Relaxed structures: Ge2SSe

Sheets with different numbers of (001) layers were taken from layered Ge2SSe, stacked as in the bulk. Indices refer to the conventional cell of the ordered crystal (P21/m). Each sheet stands free in vacuum, and its atoms and in-plane lattice relaxed.

Ge2SSe (P21/m), relaxed in rev-vdW-DF2 (Quantum ESPRESSO):
{"group": "P2_1/m", "cell": {"a": 4.359, "b": 3.79, "c": 10.789, "beta": 90.7}, "sites": [["Ge", "2e", 0.1095, 0.25, 0.8664], ["Ge", "2e", 0.3642, 0.25, 0.3852], ["S", "2e", 0.0005, 0.25, 0.6432], ["Se", "2e", 0.4911, 0.25, 0.1508]]}

A sheet of Ge2SSe (P21/m), 2 layers, relaxed in rev-vdW-DF2 (Quantum ESPRESSO):
8
Lattice="3.805 0 0 0 4.3432 0 0 0 20.928" pbc="T T F"
Ge 0.951 3.914 6.587
Se 2.854 2.152 6.678
S 0.951 4.32 8.963
Ge 2.854 1.579 9.205
Ge 0.951 2.661 11.723
S 2.854 4.263 11.965
Se 0.951 2.088 14.25
Ge 2.854 0.326 14.341
